Computed properties of ZrSi2GeO8 (Cm)

ZrSi2GeO8 was modelled from ZrTi2GeO8 (Cm; itself made from TiO2 by substitution) by replacing Ti by Si.

Method
The geometry is from r2SCAN (VASP, 520 eV cutoff) under symmetry constraints. Single-point runs followed with the hybrid HSE06 (VASP). Values from PBEsol (VASP) follow a separate relaxation.

Computing times, on virtual CPUs of a shared Intel Xeon server
Method | k-points | One run
r2SCAN (VASP) | 8×8×4 | not given
r2SCAN (GPAW) | 8×8×4 | 14 min on 8 CPUs
PBEsol (VASP) | 8×8×4 | not given
rSCAN (VASP) | 8×8×4 | not given
HSE06 (VASP) | 4×4×2 | not given
One run is the wall time to compute the 12-atom cell from scratch, at fixed geometry with those k-points, plus any analysis of its bands, orbitals and charges, which differs between methods.

A machine-learned potential finds that this structure, once disturbed, distorts and gains at least 95 meV per atom.

Structure
data_ZrSi2GeO8
_symmetry_space_group_name_H-M 'Cm'
_symmetry_Int_Tables_number 8
_cell_length_a 9.713
_cell_length_b 3.689
_cell_length_c 7.437
_cell_angle_alpha 90
_cell_angle_beta 109.97
_cell_angle_gamma 90
loop_
_atom_site_label
_atom_site_fract_x
_atom_site_fract_y
_atom_site_fract_z
O1 0.036 0 0.7497
O2 0.7639 0 0.8871
O3 0.4347 0 0.953
O4 0.2088 0 0.5928
O5 0.0574 0 0.3012
O6 0.8079 0 0.4057
O7 0.4585 0 0.4804
O8 0.2269 0 0.13
Si1 0.0037 0 0.5015
Si2 0.2643 0 0.3834
Ge1 0.2366 0 0.85
Zr1 0.0013 0 0.0152

Properties
Property | Method and value
Band gap (eV) | r2SCAN gives 4.42, HSE06 gives 5.59, PBEsol gives 3.71
Formation energy (eV/atom) | r2SCAN gives −2.633, PBEsol gives −2.531
Volume per atom (Å³) | r2SCAN gives 10.44, PBEsol gives 10.50
Harmonic-mean electron mass (m_e) | r2SCAN gives 0.595, PBEsol gives 0.544

In r2SCAN the gap is indirect; the valence edge is mainly O p. The machine-learned potential MACE-MPA-0+D3(BJ) has no result, as it relaxes the crystal to another structure. The force field rigid-ion Morse has no result, as it relaxes the crystal to another structure.